Relaxed structures from a DFT study of Br on Se's site in As2Se3 (C2/m)

They can include metastable forms and reference structures, such as a clean host or a free molecule. Learned potentials proposed many of the starting structures, and made any amorphous part.

A periodic cell (As2Se3), relaxed in r2SCAN+rVV10:
{"group": "P-1", "cell": {"a": 9.505, "b": 11.572, "c": 11.572, "alpha": 107.52, "beta": 92.8, "gamma": 92.8}, "sites": [["As", "2i", 0.1375, 0.9048, 0.5049], ["As", "2i", 0.1375, 0.5048, 0.9048], ["As", "2i", 0.1375, 0.1047, 0.3048], ["As", "2i", 0.1375, 0.3047, 0.1048], ["As", "2i", 0.1375, 0.7048, 0.7049], ["As", "2i", 0.4293, 0.5136, 0.7136], ["As", "2i", 0.4293, 0.7136, 0.5136], ["As", "2i", 0.4294, 0.1136, 0.1136], ["As", "2i", 0.4294, 0.3136, 0.9136], ["As", "2i", 0.4294, 0.9136, 0.3136], ["Se", "2i", 0.032, 0.8687, 0.8688], ["Se", "2i", 0.0321, 0.2686, 0.4687], ["Se", "2i", 0.0321, 0.4686, 0.2687], ["Se", "2i", 0.0321, 0.0686, 0.6687], ["Se", "2i", 0.0322, 0.6686, 0.0687], ["Se", "2i", 0.2858, 0.534, 0.534], ["Se", "2i", 0.2858, 0.334, 0.734], ["Se", "2i", 0.2858, 0.734, 0.334], ["Se", "2i", 0.2859, 0.1339, 0.9339], ["Se", "2i", 0.2859, 0.9339, 0.134], ["Se", "2i", 0.3367, 0.2715, 0.2715], ["Se", "2i", 0.3367, 0.8716, 0.6715], ["Se", "2i", 0.3367, 0.6715, 0.8715], ["Se", "2i", 0.3367, 0.0715, 0.4715], ["Se", "2i", 0.3367, 0.4715, 0.0715]]}

A periodic cell (20 As, 1 Br and 29 Se atoms, charge +1), relaxed in r2SCAN+rVV10:
50
Lattice="-0.8078 0 9.4708 6.8407 -9.333 0.0162 6.8407 9.333 0.0162" pbc="T T T"
Se 5.008 -5.63 0.295
Se 5.052 -1.881 0.308
Se 11.827 0.002 0.327
Se 5.053 1.882 0.301
Se 5.012 5.632 0.295
As 9.509 -3.694 1.268
As 9.511 0.003 1.329
As 9.503 3.693 1.268
As 2.768 -1.99 1.412
As 2.765 1.993 1.412
Se 7.071 -3.734 2.719
Se 7.064 -0.001 2.741
Se 7.063 3.738 2.714
Se 7.098 -7.451 2.752
Se 7.09 7.453 2.75
Se 3.45 -3.714 3.146
Se 3.454 3.714 3.148
Se 10.274 -1.864 3.192
Se 3.478 -0.001 3.227
Se 10.272 1.867 3.19
As 8.028 -5.582 4.094
As 8.045 -1.871 4.09
As 1.239 -0.001 4.095
As 8.039 1.872 4.083
As 8.021 5.586 4.09
As 4.871 -5.621 5.435
As 4.818 -1.91 5.422
As 11.674 0.002 5.429
As 4.821 1.91 5.419
As 4.867 5.621 5.433
Se 9.448 -3.734 6.265
Se 2.603 -1.881 6.274
Se 9.435 0.002 6.274
Se 2.606 1.882 6.275
Se 9.452 3.736 6.268
Se 5.803 -7.466 6.796
Se 5.822 -3.753 6.794
Se 5.821 3.752 6.795
Se 5.803 7.469 6.791
Se 5.701 0 6.861
As 3.339 -3.766 8.155
As 10.178 -1.847 8.18
As 3.455 -0.002 8.162
As 10.177 1.847 8.177
As 3.342 3.761 8.155
Br 0.882 0.002 9.073
Se 7.864 -5.596 9.189
Se 7.843 -1.866 9.163
Se 7.842 1.864 9.161
Se 7.863 5.597 9.186

A periodic cell (20 As, 1 Br and 29 Se atoms, charge -1), relaxed in r2SCAN+rVV10:
50
Lattice="-0.8078 0 9.4708 6.8407 -9.333 0.0162 6.8407 9.333 0.0162" pbc="T T T"
Se 5.068 -1.856 0.212
Se 5.043 5.645 0.237
Se 5.013 -5.616 0.257
Se 5.08 1.787 0.32
Se 11.844 0.064 0.373
As 9.568 -3.67 1.272
As 9.564 -0.003 1.305
As 2.84 2.024 1.331
As 9.568 3.786 1.381
As 2.835 -2.034 1.531
Se 7.163 -3.746 2.7
Se 7.104 -7.434 2.813
Se 7.056 -0.021 2.805
Se 7.081 3.746 2.782
Se 7.115 7.469 2.82
Se 3.716 -3.711 2.987
Se 3.549 3.708 3.067
Se 10.339 -1.9 3.183
Se 3.506 -0.009 3.303
Se 10.297 1.882 3.25
As 8.125 -5.591 4.066
As 8.108 -1.881 4.084
As 8.062 1.865 4.13
As 1.269 0.028 4.163
As 7.778 5.606 4.313
As 5.413 5.599 5.229
As 4.644 -1.94 5.31
As 4.716 -5.648 5.381
As 11.641 -0.023 5.376
As 4.83 1.892 5.397
Se 9.406 -0.039 6.249
Se 2.589 1.952 6.214
Se 2.48 -1.901 6.281
Se 9.334 3.717 6.313
Se 9.312 -3.724 6.45
Se 5.777 -7.479 6.706
Se 5.689 -3.762 6.686
Se 5.846 7.468 6.748
Se 5.69 0.006 6.797
Se 5.884 3.746 6.77
As 10.131 -1.98 8.017
As 3.285 3.904 7.982
As 3.292 -3.765 8.12
As 3.478 0.003 8.194
As 10.191 1.827 8.257
Br 0.867 0.054 9.051
Se 7.888 -5.604 9.209
Se 7.853 -1.843 9.189
Se 7.874 1.832 9.201
Se 7.861 5.597 9.264

A periodic cell (20 As, 1 Br and 29 Se atoms, charge +1), relaxed in r2SCAN+rVV10:
50
Lattice="-0.8078 0 9.4708 6.8407 -9.333 0.0162 6.8407 9.333 0.0162" pbc="T T T"
Se 5.021 -5.615 0.324
Se 4.989 -1.887 0.3
Se 11.846 -0.001 0.317
Se 4.993 1.888 0.298
Se 5.025 5.614 0.322
As 2.637 -1.938 1.135
As 2.641 1.938 1.137
As 9.509 0 1.313
As 9.557 -3.711 1.381
As 9.556 3.712 1.383
Se 7.02 -7.499 2.727
Se 7.068 -0.002 2.726
Se 7.017 7.499 2.726
Se 7.089 -3.747 2.756
Se 7.085 3.744 2.755
Se 3.435 -3.703 3.171
Se 10.286 -1.878 3.226
Se 10.284 1.878 3.225
Se 3.438 3.701 3.174
Br 3.434 -0.003 3.291
As 8.079 -5.609 4.109
As 8.041 -1.859 4.098
As 1.004 -0.001 4.052
As 8.039 1.856 4.096
As 8.077 5.607 4.106
As 4.821 -5.617 5.41
As 11.648 0 5.45
As 4.817 5.616 5.408
As 4.952 -1.876 5.486
As 4.95 1.872 5.485
Se 9.425 -3.744 6.287
Se 2.681 -1.867 6.274
Se 9.406 0 6.299
Se 2.679 1.866 6.274
Se 9.427 3.744 6.288
Se 5.791 -7.468 6.772
Se 5.82 -3.762 6.842
Se 5.82 3.76 6.837
Se 5.791 7.469 6.771
Se 5.879 -0.004 6.889
As 3.374 -3.767 8.139
As 3.369 -0.002 8.111
As 3.377 3.764 8.139
As 10.176 -1.861 8.204
As 10.174 1.858 8.205
Se 1.02 -0.001 9.052
Se 7.852 -5.593 9.154
Se 7.849 -1.868 9.212
Se 7.849 1.864 9.213
Se 7.85 5.592 9.152

A periodic cell (20 As, 1 Br and 29 Se atoms, charge -1), relaxed in r2SCAN+rVV10:
50
Lattice="-0.8078 0 9.4708 6.8407 -9.333 0.0162 6.8407 9.333 0.0162" pbc="T T T"
Se 11.888 0 0.237
Se 4.994 -1.864 0.295
Se 4.992 1.862 0.296
Se 5.062 -5.534 0.353
Se 5.064 5.533 0.353
As 9.648 -3.743 1.337
As 2.658 -1.884 1.27
As 9.594 0 1.325
As 2.657 1.883 1.267
As 9.645 3.743 1.336
Se 6.944 -7.435 2.682
Se 6.949 7.435 2.68
Se 7.111 -3.7 2.818
Se 7.205 -0.003 2.768
Se 7.11 3.698 2.82
Se 10.413 -1.896 3.234
Br 3.65 -0.002 3.152
Se 10.411 1.891 3.239
Se 3.437 -3.687 3.258
Se 3.436 3.682 3.261
As 8.03 -5.622 4.1
As 8.173 -1.857 4.139
As 8.171 1.854 4.141
As 8.032 5.621 4.101
As 0.522 0 4.166
As 11.881 -0.002 5.16
As 4.759 -5.606 5.364
As 4.764 5.601 5.366
As 4.781 -1.875 5.452
As 4.779 1.869 5.45
Se 9.375 -3.742 6.281
Se 2.553 -1.864 6.33
Se 2.552 1.861 6.331
Se 9.37 3.74 6.281
Se 9.167 -0.003 6.546
Se 5.763 -7.487 6.665
Se 5.77 7.484 6.666
Se 5.771 -3.754 6.796
Se 5.716 -0.002 6.832
Se 5.772 3.75 6.794
As 10.117 -1.753 8.049
As 10.112 1.748 8.048
As 3.291 -0.003 8.099
As 3.408 -3.739 8.223
As 3.408 3.735 8.222
Se 7.875 -5.602 9.229
Se 0.96 -0.002 9.166
Se 7.874 5.596 9.233
Se 7.883 -1.889 9.276
Se 7.879 1.883 9.276

A periodic cell (20 As, 1 Br and 29 Se atoms, atomic moments summing to 0.6 μB), relaxed in r2SCAN+rVV10:
50
Lattice="-0.8078 0 9.4708 6.8407 -9.333 0.0162 6.8407 9.333 0.0162" pbc="T T T"
Se 5.03 -5.597 0.307
Se 5.016 -1.897 0.313
Se 11.892 -0.001 0.259
Se 5.018 1.895 0.311
Se 5.036 5.597 0.304
As 2.68 -1.888 1.249
As 2.681 1.887 1.249
As 9.593 -3.732 1.344
As 9.554 0.001 1.342
As 9.59 3.729 1.349
Se 6.97 -7.459 2.693
Se 6.969 7.459 2.692
Se 7.103 -3.728 2.786
Se 7.189 -0.003 2.757
Se 7.093 3.722 2.786
Se 3.433 -3.684 3.211
Se 10.371 -1.876 3.227
Br 3.618 -0.003 3.196
Se 10.37 1.873 3.231
Se 3.437 3.681 3.215
As 8.051 -5.602 4.101
As 8.145 -1.87 4.141
As 8.142 1.866 4.139
As 8.047 5.596 4.096
As 0.544 -0.001 4.159
As 11.689 -0.001 5.349
As 4.787 -5.577 5.37
As 4.871 -1.87 5.432
As 4.868 1.864 5.427
As 4.787 5.575 5.368
Se 9.407 -3.755 6.274
Se 2.621 -1.84 6.3
Se 2.622 1.836 6.302
Se 9.406 3.753 6.275
Se 9.312 0 6.381
Se 5.759 -7.466 6.708
Se 5.76 7.465 6.709
Se 5.793 -3.752 6.798
Se 5.831 -0.003 6.796
Se 5.788 3.747 6.795
As 3.356 -0.004 8.131
As 3.371 -3.706 8.159
As 10.164 -1.826 8.161
As 10.159 1.821 8.16
As 3.372 3.702 8.161
Se 1.029 0 9.111
Se 7.869 -5.619 9.207
Se 7.867 -1.877 9.242
Se 7.864 1.872 9.238
Se 7.87 5.613 9.207

A periodic cell (20 As, 1 Br and 29 Se atoms, charge +1), relaxed in r2SCAN+rVV10:
50
Lattice="-0.8078 0 9.4708 6.8407 -9.333 0.0162 6.8407 9.333 0.0162" pbc="T T T"
Se 5.036 -5.608 0.3
Se 5.063 -1.89 0.281
Se 5.069 1.885 0.27
Se 5.042 5.608 0.296
Se 11.861 0.004 0.386
As 9.527 -3.658 1.213
As 2.756 -1.861 1.249
As 2.755 1.855 1.226
As 9.518 3.659 1.22
As 9.545 0.001 1.435
Se 7.126 -7.445 2.761
Se 7.112 -3.79 2.783
Se 7.071 -0.005 2.76
Se 7.108 3.785 2.78
Se 7.123 7.444 2.762
Se 10.275 -1.842 3.21
Se 3.485 0 3.221
Se 10.268 1.839 3.213
Se 3.522 -3.76 3.381
Se 3.524 3.769 3.39
As 8.051 -1.868 4.128
As 1.237 -0.002 4.096
As 8.041 1.862 4.127
As 8.016 -5.623 4.189
As 8.025 5.619 4.185
As 4.533 2.164 5.036
As 4.545 -2.148 5.059
As 4.788 -5.708 5.422
As 4.793 5.711 5.422
As 11.712 0.002 5.507
Se 2.525 -1.876 6.298
Se 9.449 -0.002 6.33
Se 2.528 1.874 6.296
Se 9.383 3.684 6.348
Se 9.389 -3.681 6.35
Se 5.712 -3.795 6.601
Se 5.714 3.793 6.594
Br 5.874 -0.047 6.76
Se 5.782 -7.499 6.901
Se 5.785 7.504 6.903
As 3.365 -3.77 8.119
As 3.499 -0.011 8.116
As 3.371 3.762 8.11
As 10.22 -1.841 8.213
As 10.216 1.84 8.216
Se 7.886 -5.611 9.156
Se 7.827 -1.908 9.225
Se 1.125 -0.002 9.177
Se 7.827 1.901 9.225
Se 7.881 5.608 9.168

A periodic cell (20 As, 1 Br and 29 Se atoms, charge -1), relaxed in r2SCAN+rVV10:
50
Lattice="-0.8078 0 9.4708 6.8407 -9.333 0.0162 6.8407 9.333 0.0162" pbc="T T T"
Se 11.833 -0.028 0.333
Se 4.98 1.904 0.348
Se 4.968 5.611 0.264
Se 5.014 -5.663 0.361
Se 4.972 -1.889 0.418
As 9.488 3.64 1.199
As 9.463 -3.648 1.292
As 2.638 -1.918 1.253
As 9.52 0.105 1.327
As 2.712 1.809 1.365
Se 6.991 3.695 2.693
Se 6.98 7.479 2.704
Se 7.053 -7.492 2.791
Se 7.125 -3.741 2.789
Se 7.068 0.035 2.772
Se 3.318 -3.717 2.996
Se 10.284 -1.829 3.175
Se 3.402 -0.072 3.165
Se 10.263 1.91 3.158
Se 3.461 3.694 3.238
As 7.96 5.59 3.987
As 8.108 -1.823 4.149
As 1.162 -0.038 4.062
As 8.036 1.901 4.063
As 8.066 -5.616 4.153
As 4.702 2.033 5.233
As 4.983 -2.561 5.325
As 5.038 -5.035 5.439
As 4.785 5.657 5.398
As 11.84 0.016 5.523
Se 9.525 0.037 6.234
Se 9.359 -3.728 6.252
Se 2.814 -1.975 6.251
Se 2.553 1.805 6.257
Se 9.652 3.816 6.259
Br 6.006 0.32 6.682
Se 5.74 3.779 6.655
Se 5.775 7.384 6.84
Se 5.882 -7.659 6.949
Se 6.056 -3.725 7.197
As 10.373 1.872 8.113
As 3.346 -3.746 8.167
As 10.149 -1.833 8.179
As 3.384 -0.034 8.192
As 3.263 3.736 8.192
Se 1.092 0.012 9.034
Se 7.859 5.561 9.034
Se 7.839 1.843 9.113
Se 7.817 -5.606 9.221
Se 7.808 -1.845 9.209

A periodic cell (40 As, 1 Br and 59 Se atoms, charge +1), relaxed in r2SCAN+rVV10:
100
Lattice="-13.6814 0 -0.0324 -6.0329 9.333 -9.487 -6.0329 -9.333 -9.487" pbc="T T T"
Se -13.889 -0.001 -18.588
As -16.232 0.001 -17.622
Se -11.835 -1.89 -16.165
Se -18.695 0.001 -16.22
Se -11.837 1.893 -16.167
Se -15.46 -1.874 -15.767
Se -22.294 0.002 -15.798
Se -15.461 1.874 -15.767
As -10.875 -3.739 -14.761
As -17.705 -1.871 -14.845
As -10.846 0.002 -14.812
As -17.705 1.869 -14.845
As -10.877 3.736 -14.76
As -21.188 -2.138 -13.931
As -21.192 2.146 -13.934
As -14.129 -3.744 -13.619
As -14.142 0 -13.626
As -14.129 3.744 -13.617
Se -16.358 -3.749 -12.67
Se -9.562 -1.9 -12.676
Se -16.371 -0.003 -12.674
Se -9.564 1.902 -12.674
Se -16.359 3.748 -12.671
Se -9.529 -5.662 -12.631
Se -9.53 5.66 -12.628
Se -20.007 -3.809 -12.408
Se -20.008 3.812 -12.408
Br -19.839 -0.008 -12.316
Se -13.117 -5.606 -12.245
Se -13.149 -1.867 -12.225
Se -13.15 1.866 -12.222
Se -13.117 5.604 -12.242
As -15.562 -5.61 -10.833
As -8.725 -3.771 -10.813
As -15.545 -1.868 -10.842
As -8.665 -0.003 -10.795
As -15.543 1.864 -10.841
As -8.723 3.767 -10.813
As -15.563 5.604 -10.833
As -8.731 7.487 -10.75
As -8.729 -7.493 -10.749
Se -17.904 -5.619 -9.853
Se -10.989 0.001 -9.854
Se -17.905 5.621 -9.851
Se -11.064 -7.475 -9.778
Se -11.05 -3.744 -9.814
Se -17.93 -1.922 -9.835
Se -17.93 1.922 -9.836
Se -11.048 3.744 -9.813
Se -11.064 7.475 -9.778
Se -14.689 -7.467 -9.176
Se -7.856 -5.598 -9.151
Se -14.697 -3.719 -9.209
Se -7.839 -1.883 -9.172
Se -14.701 0 -9.187
Se -7.836 1.881 -9.174
Se -14.698 3.717 -9.21
Se -14.686 7.463 -9.176
Se -7.855 5.598 -9.149
As -17.057 -3.662 -8.301
As -17.061 3.667 -8.303
As -17.034 -7.48 -8.227
As -10.188 -5.601 -8.177
As -10.16 -1.876 -8.191
As -17.023 0.003 -8.164
As -10.159 1.877 -8.193
As -10.186 5.603 -8.176
As -17.029 7.481 -8.219
Se -12.662 -5.596 -6.753
Se -12.652 -1.862 -6.785
Se -12.652 1.866 -6.785
Se -12.661 5.597 -6.755
Se -5.796 -3.767 -6.699
Se -5.834 0.001 -6.747
Se -5.796 3.764 -6.699
Se -16.277 -1.834 -6.381
Se -16.274 1.837 -6.382
Se -9.416 -3.721 -6.302
Se -9.411 0 -6.316
Se -9.415 3.722 -6.301
Se -16.206 -5.57 -6.161
Se -16.206 5.569 -6.164
As -11.668 -3.718 -5.393
As -4.816 -1.858 -5.37
As -11.659 0 -5.414
As -4.813 1.857 -5.371
As -11.667 3.718 -5.394
As -14.932 -3.611 -4.124
As -8.087 -1.868 -4.128
As -14.879 0.001 -4.073
As -8.086 1.867 -4.129
As -14.931 3.614 -4.126
Se -10.315 -1.858 -3.178
Se -10.314 1.855 -3.178
Se -3.46 -0.002 -3.149
Se -13.896 -1.825 -2.692
Se -7.096 -0.003 -2.72
Se -13.898 1.827 -2.696
As -9.469 -0.004 -1.333
Se -11.861 -0.001 -0.274

A periodic cell (40 As and 60 Se atoms), relaxed in r2SCAN+rVV10:
100
Lattice="-13.6814 0 -0.0324 -6.0329 9.333 -9.487 -6.0329 -9.333 -9.487" pbc="T T T"
Se -13.883 0 -18.656
As -16.22 0.002 -17.678
Se -11.841 -1.866 -16.233
Se -18.682 0.001 -16.25
Se -11.841 1.868 -16.233
Se -15.441 -1.866 -15.811
Se -22.282 0.001 -15.827
Se -15.441 1.867 -15.811
As -10.837 -3.733 -14.863
As -17.678 -1.866 -14.879
As -10.837 0.001 -14.863
As -17.678 1.867 -14.879
As -10.837 3.734 -14.863
As -14.102 -3.734 -13.615
As -20.943 -1.867 -13.631
As -14.102 -0.001 -13.614
As -20.943 1.866 -13.631
As -14.102 3.733 -13.615
Se -9.498 -5.601 -12.667
Se -16.339 -3.734 -12.683
Se -9.498 -1.867 -12.667
Se -16.339 -0.001 -12.683
Se -9.498 1.866 -12.667
Se -16.339 3.732 -12.683
Se -9.498 5.599 -12.667
Se -19.939 -3.734 -12.26
Se -19.939 -0.001 -12.26
Se -19.939 3.732 -12.26
Se -13.098 -5.601 -12.244
Se -13.098 -1.868 -12.244
Se -13.098 1.866 -12.244
Se -13.098 5.599 -12.244
As -8.719 -7.469 -10.799
As -15.56 -5.602 -10.815
As -8.719 -3.736 -10.799
As -15.56 -1.869 -10.815
As -8.719 -0.003 -10.799
As -15.56 1.864 -10.815
As -8.719 3.731 -10.799
As -15.56 5.597 -10.815
As -8.719 7.464 -10.799
Se -11.056 -7.466 -9.822
Se -17.896 -5.599 -9.838
Se -11.056 -3.733 -9.822
Se -17.897 -1.866 -9.838
Se -11.056 0.001 -9.822
Se -17.897 1.867 -9.838
Se -11.056 3.734 -9.822
Se -17.897 5.6 -9.838
Se -11.056 7.467 -9.822
Se -14.691 -7.467 -9.185
Se -7.851 -5.6 -9.169
Se -14.691 -3.734 -9.185
Se -7.851 -1.867 -9.169
Se -14.691 0 -9.185
Se -7.851 1.866 -9.169
Se -14.691 3.733 -9.185
Se -7.851 5.599 -9.169
Se -14.691 7.466 -9.185
As -17.028 -7.464 -8.207
As -10.187 -5.597 -8.191
As -17.028 -3.731 -8.207
As -10.187 -1.864 -8.191
As -17.028 0.003 -8.207
As -10.187 1.869 -8.191
As -17.028 3.736 -8.207
As -10.187 5.602 -8.191
As -17.028 7.469 -8.207
Se -12.65 -5.599 -6.763
Se -12.649 -1.865 -6.763
Se -12.649 1.868 -6.763
Se -12.65 5.601 -6.763
Se -5.809 -3.732 -6.746
Se -5.809 0.001 -6.747
Se -5.809 3.734 -6.747
Se -16.249 -5.599 -6.34
Se -9.408 -3.732 -6.324
Se -16.249 -1.866 -6.34
Se -9.408 0.001 -6.324
Se -16.249 1.867 -6.34
Se -9.408 3.734 -6.324
Se -16.249 5.601 -6.34
As -11.645 -3.733 -5.392
As -4.804 -1.866 -5.376
As -11.645 0 -5.392
As -4.804 1.867 -5.376
As -11.645 3.734 -5.392
As -14.91 -3.734 -4.144
As -8.069 -1.867 -4.127
As -14.91 0 -4.144
As -8.069 1.866 -4.127
As -14.91 3.733 -4.144
Se -10.306 -1.867 -3.196
Se -3.466 -0.001 -3.18
Se -10.306 1.866 -3.196
Se -13.906 -1.868 -2.773
Se -7.065 -0.001 -2.757
Se -13.906 1.865 -2.773
As -9.527 -0.002 -1.328
Se -11.864 0 -0.351

A periodic cell (40 As, 1 Br and 59 Se atoms, charge -1), relaxed in r2SCAN+rVV10:
100
Lattice="-13.6814 0 -0.0324 -6.0329 9.333 -9.487 -6.0329 -9.333 -9.487" pbc="T T T"
Se -13.869 -0.031 -18.66
As -16.227 0.045 -17.735
Se -11.907 -1.842 -16.286
Se -18.679 -0.009 -16.238
Se -11.798 1.84 -16.185
Se -15.448 -1.897 -15.807
Se -22.285 -0.106 -15.844
Se -15.419 1.835 -15.812
As -10.917 -3.738 -14.982
As -17.675 -1.853 -14.863
As -10.829 -0.037 -14.866
As -17.653 1.854 -14.883
As -10.798 3.723 -14.782
As -21.038 2.031 -13.811
As -20.826 -4.976 -13.612
As -14.061 -3.742 -13.592
As -20.855 -2.483 -13.622
As -14.07 -0.015 -13.612
As -14.093 3.719 -13.624
Se -16.298 -0.027 -12.687
Se -9.497 1.819 -12.688
Se -16.336 3.713 -12.705
Se -9.545 5.623 -12.691
Se -9.324 -5.49 -12.634
Se -16.287 -3.748 -12.648
Se -9.351 -1.985 -12.614
Se -19.98 3.787 -12.38
Br -19.746 0.304 -12.334
Se -13.114 5.601 -12.26
Se -13.043 -5.611 -12.238
Se -13.054 -1.875 -12.227
Se -13.077 1.862 -12.247
Se -19.719 -3.716 -11.845
As -8.463 -7.449 -10.888
As -15.592 5.593 -10.858
As -15.516 -5.606 -10.78
As -15.495 -1.864 -10.799
As -8.665 -0.056 -10.802
As -15.557 1.855 -10.812
As -8.736 3.741 -10.795
As -8.733 7.506 -10.815
As -8.665 -3.76 -10.716
Se -10.947 -0.044 -9.891
Se -17.884 1.796 -9.87
Se -17.945 5.589 -9.944
Se -11.048 -7.457 -9.8
Se -17.832 -5.604 -9.789
Se -10.988 -3.762 -9.808
Se -17.839 -1.872 -9.782
Se -11.059 3.731 -9.832
Se -11.079 7.495 -9.834
Se -14.638 -3.715 -9.17
Se -14.639 0.03 -9.176
Se -14.731 3.748 -9.196
Se -7.882 5.61 -9.183
Se -14.73 7.429 -9.186
Se -14.646 -7.494 -9.149
Se -7.774 -5.674 -9.115
Se -7.808 -1.845 -9.053
Se -7.859 1.924 -9.149
As -17.094 3.736 -8.281
As -17.087 7.453 -8.275
As -16.969 -7.533 -8.176
As -10.154 -5.696 -8.246
As -16.999 -3.677 -8.216
As -10.165 1.9 -8.197
As -10.197 5.647 -8.182
As -10.115 -1.895 -8.129
As -16.967 0.074 -8.145
Se -12.626 -5.606 -6.756
Se -12.672 1.878 -6.75
Se -5.875 3.707 -6.805
Se -5.736 -3.752 -6.689
Se -12.641 -1.866 -6.744
Se -5.764 0.036 -6.732
Se -12.663 5.607 -6.743
Se -16.381 5.591 -6.558
Se -16.247 1.953 -6.366
Se -9.383 -3.713 -6.285
Se -16.204 -1.823 -6.326
Se -9.41 0.022 -6.306
Se -9.434 3.729 -6.347
Se -16.189 -5.63 -6.229
As -11.63 -3.739 -5.38
As -11.659 0.012 -5.391
As -4.796 1.899 -5.4
As -11.661 3.723 -5.382
As -4.722 -1.847 -5.326
As -14.937 -3.679 -4.172
As -8.088 -1.865 -4.16
As -14.781 0.031 -4.056
As -8.043 1.871 -4.113
Se -10.312 -1.838 -3.193
Se -3.407 0.048 -3.203
Se -10.277 1.884 -3.171
Se -7.05 -0.003 -2.768
Se -13.923 -1.925 -2.737
Se -13.851 1.688 -2.616
As -9.506 0.003 -1.318
Se -11.843 0.073 -0.371

A periodic cell (20 As, 1 Br and 29 Se atoms, charge -1), relaxed in r2SCAN+rVV10:
50
Lattice="-0.8078 0 9.4708 6.8407 -9.333 0.0162 6.8407 9.333 0.0162" pbc="T T T"
Se 4.957 -5.612 0.298
Se 4.957 -1.902 0.38
Se 11.826 0.018 0.368
Se 4.998 5.651 0.398
Se 4.948 1.881 0.451
As 9.474 -3.643 1.23
As 2.614 1.914 1.284
As 9.455 3.634 1.315
As 2.692 -1.809 1.395
As 9.513 -0.109 1.359
Se 6.958 -7.484 2.738
Se 6.972 -3.693 2.725
Se 7.051 -0.039 2.797
Se 7.11 3.734 2.822
Se 7.032 7.479 2.828
Se 3.286 3.715 3.03
Se 10.241 -1.919 3.195
Se 3.377 0.066 3.2
Se 10.27 1.823 3.212
Se 3.445 -3.702 3.283
As 7.931 -5.594 4.023
As 8.012 -1.9 4.097
As 1.138 0.032 4.098
As 8.088 1.819 4.172
As 8.046 5.61 4.191
As 4.669 -2.045 5.255
As 4.772 -5.664 5.434
As 4.954 2.542 5.362
As 5.018 5.015 5.468
As 11.836 -0.027 5.564
Se 9.637 -3.821 6.294
Se 2.525 -1.813 6.294
Se 9.52 -0.045 6.278
Se 2.781 1.97 6.285
Se 9.346 3.715 6.293
Se 5.726 -3.78 6.681
Br 5.981 -0.326 6.725
Se 5.769 -7.39 6.879
Se 5.875 7.643 6.982
Se 6.035 3.706 7.229
As 10.362 -1.883 8.146
As 3.247 -3.749 8.219
As 3.362 0.023 8.223
As 10.145 1.818 8.207
As 3.326 3.736 8.203
Se 7.837 -5.568 9.067
Se 7.831 -1.845 9.14
Se 1.067 -0.024 9.075
Se 7.801 1.836 9.236
Se 7.804 5.592 9.252

A periodic cell (40 As, 1 Br and 59 Se atoms, charge -1), relaxed in r2SCAN+rVV10:
100
Lattice="-13.6814 0 -0.0324 -6.0329 9.333 -9.487 -6.0329 -9.333 -9.487" pbc="T T T"
Se -13.856 0.046 -18.656
As -16.217 -0.033 -17.733
Se -11.913 1.85 -16.289
Se -11.799 -1.833 -16.187
Se -18.673 0.014 -16.248
Se -15.414 -1.833 -15.804
Se -22.287 0.111 -15.846
Se -15.447 1.905 -15.792
As -10.921 3.745 -14.981
As -17.651 -1.843 -14.89
As -10.828 0.051 -14.872
As -17.672 1.858 -14.866
As -10.799 -3.707 -14.791
As -21.034 -2.026 -13.798
As -14.092 -3.718 -13.602
As -14.071 0.017 -13.595
As -20.868 2.476 -13.617
As -14.063 3.739 -13.578
As -20.832 4.953 -13.624
Se -9.542 -5.612 -12.678
Se -16.333 -3.706 -12.692
Se -9.49 -1.808 -12.678
Se -16.291 0.033 -12.672
Se -9.358 1.992 -12.607
Se -16.282 3.757 -12.64
Se -9.318 5.497 -12.631
Se -19.984 -3.784 -12.37
Br -19.735 -0.308 -12.323
Se -13.113 -5.598 -12.24
Se -13.078 -1.863 -12.238
Se -13.053 1.883 -12.218
Se -13.044 5.614 -12.224
Se -19.718 3.712 -11.847
As -8.46 7.45 -10.892
As -8.723 -7.508 -10.808
As -15.592 -5.597 -10.848
As -8.745 -3.746 -10.798
As -15.567 -1.859 -10.802
As -8.668 0.045 -10.775
As -15.493 1.864 -10.786
As -15.515 5.606 -10.772
As -8.67 3.757 -10.715
Se -17.952 -5.587 -9.94
Se -17.895 -1.791 -9.87
Se -10.955 0.045 -9.885
Se -11.076 -7.495 -9.822
Se -11.065 -3.734 -9.826
Se -17.84 1.882 -9.768
Se -10.997 3.771 -9.801
Se -17.833 5.601 -9.777
Se -11.036 7.466 -9.799
Se -14.732 -7.432 -9.182
Se -7.88 -5.599 -9.179
Se -14.737 -3.737 -9.185
Se -14.645 -0.019 -9.165
Se -14.633 3.726 -9.163
Se -7.867 -1.914 -9.134
Se -7.769 5.679 -9.111
Se -14.637 7.501 -9.139
Se -7.822 1.858 -9.036
As -17.099 -7.444 -8.281
As -17.097 -3.723 -8.271
As -10.199 -5.632 -8.179
As -10.174 -1.89 -8.184
As -16.998 3.691 -8.213
As -10.138 5.707 -8.241
As -16.962 7.545 -8.165
As -16.975 -0.06 -8.142
As -10.128 1.917 -8.125
Se -5.878 -3.7 -6.798
Se -12.625 5.62 -6.76
Se -12.662 -5.6 -6.739
Se -12.68 -1.87 -6.75
Se -5.772 -0.023 -6.735
Se -12.651 1.882 -6.745
Se -5.742 3.763 -6.696
Se -16.383 -5.586 -6.563
Se -16.258 -1.951 -6.364
Se -9.45 -3.716 -6.343
Se -9.431 -0.016 -6.305
Se -16.219 1.829 -6.324
Se -9.392 3.713 -6.283
Se -16.195 5.632 -6.227
As -11.674 -3.712 -5.38
As -4.801 -1.888 -5.397
As -11.674 0.001 -5.396
As -11.637 3.753 -5.39
As -4.739 1.859 -5.34
As -14.939 3.682 -4.159
As -8.04 -1.874 -4.096
As -8.081 1.867 -4.134
As -14.774 -0.026 -4.047
Se -10.271 -1.881 -3.164
Se -3.397 -0.035 -3.195
Se -10.305 1.846 -3.179
Se -7.049 0.007 -2.753
Se -13.919 1.93 -2.721
Se -13.848 -1.691 -2.6
As -9.503 -0.008 -1.314
Se -11.845 -0.076 -0.37
